Trigonal Ga2ScB3P6 from first principles

Ga2ScB3P6 was derived from Ga2AlB3N6 (P3m1; itself made from GaN by substitution) by replacing Al by Sb, then replacing Sb by Sc, then replacing N by P.

PBE: plane-wave DFT (Quantum ESPRESSO), gave the structure
PET-OMAD-S: machine-learned potential, relaxed for itself

Computing times, on virtual CPUs of a shared server
Method | k-points | One run
PBE (Quantum ESPRESSO) | 10×10×2 | 6.1 min on 8 CPUs
PET-OMAD-S | n/a | under 1 s on 1 CPU
One run is the wall time to compute the 12-atom cell from scratch, at fixed geometry with those k-points, plus any analysis of its bands, orbitals and charges, which differs between methods.

A machine-learned potential finds that this structure, once disturbed, distorts and gains at least 80 meV per atom. The density of states is a broadened average over interpolated bands, and can be 20% or more from the value at the Fermi level itself. The orbitals' densities at the program's own Fermi level add up to more than the PBE density of states. Two such values in three are over 10% too low, and some by half. The formation energy's elemental references include orthorhombic P.

{"space_group": "P3m1 (No. 156)", "abc_angstrom": [3.491, 3.491, 18.731], "angles": [90, 90, 120], "sites": [["B", "1a", 0, 0, 0.6891], ["B", "1b", 0.3333, 0.6667, 0.8301], ["B", "1a", 0, 0, 0.9702], ["P", "1b", 0.3333, 0.6667, 0.2916], ["P", "1a", 0, 0, 0.0756], ["P", "1b", 0.3333, 0.6667, 0.6559], ["P", "1a", 0, 0, 0.4747], ["P", "1b", 0.3333, 0.6667, 0.937], ["P", "1a", 0, 0, 0.796], ["Sc", "1b", 0.3333, 0.6667, 0.1507], ["Ga", "1a", 0, 0, 0.3495], ["Ga", "1b", 0.3333, 0.6667, 0.5297]]}

At 0 K, PET-OMAD-S finds it unstable, with imaginary vibration at the zone centre (down to 55i cm⁻¹).

Property | PBE | PET-OMAD-S
Formation energy (eV/atom) | −0.201 | −0.235
Volume per atom (Å³) | 16.47 | 15.82
Density of states within 0.4 eV of E_F (states/eV per atom) | 0.22 | n/a

It has no band gap in PBE, and the states at the Fermi level are mainly Sc d and P p.